Crystal record: K2SnP2 (Ibam)

K2SnP2 was built from K2SnSb2 (Ibam) by replacing Sb by Bi, then replacing Bi by P.

Method
Structure relaxed by r2SCAN in the program VASP. Also run on that structure: the hybrid HSE06 (VASP). Relaxed separately: PBEsol (GPAW) and the machine-learned potential PET-OMat-S.

Computing times, on virtual CPUs of a shared Intel Xeon server
Method | k-points | One run
r2SCAN (VASP) | 5×5×5 | not given
PBEsol (GPAW) | 5×5×5 | 6.1 min on 2 CPUs
TPSS (VASP) | 5×5×5 | not given
HSE06 (VASP) | 3×3×3 | not given
PET-OMat-S | n/a | under 1 s on 1 CPU
One run is the wall time to compute the 10-atom cell from scratch, at fixed geometry with those k-points, plus any analysis of its bands, orbitals and charges, which differs between methods. Semilocal runs correct the energies, forces and stresses of HSE06 (VASP) for a coarse k-mesh, and a single run's time leaves them out.

The formation energy's elemental references include orthorhombic P. The HSE06 k-mesh is coarse, which can put its gap about 0.05 eV off.

Structure
The crystal is orthorhombic (Ibam). Its primitive cell in extended XYZ format, in Å:
10
Lattice="-3.5701 6.5717 3.3566 3.5701 -6.5717 3.3566 3.5701 6.5717 -3.3566" pbc="T T T"
K 1.094 4.648 3.357
K 2.477 1.924 0
K 1.094 8.496 0
K 2.477 -1.924 3.357
Sn 0 0 5.035
Sn 0 0 1.678
P 1.334 1.357 3.357
P 2.236 5.214 0
P -2.236 5.214 3.357
P 5.806 1.357 0

Properties
Property | r2SCAN | HSE06 | PBEsol | PET-OMat-S
Band gap (eV) | 1.65 | 2.18 | 1.30 | n/a
Formation energy (eV/atom) | −0.472 | n/a | −0.363 | −0.370
Volume per atom (Å³) | 31.50 | n/a | 30.72 | 32.47
Bulk modulus (GPa) | 24 | n/a | 24 | 21
Harmonic-mean electron mass (m_e) | 1.026 | n/a | n/a | n/a
Harmonic-mean hole mass (m_e) | n/a | 1.44 | 1.34 | n/a
Shear modulus (GPa) | 10 | n/a | 8 | 8
Debye temperature from elasticity (K) | 197 | n/a | 185 | 185

In r2SCAN the gap is indirect; the valence edge is mainly P p; the conduction edge is mainly Sn s and P p. BEEF-vdW in the program VASP disagrees on the harmonic-mean electron mass, giving 0.225 m_e.

Stability
At 0 K, PBEsol finds no imaginary vibration at the zone centre.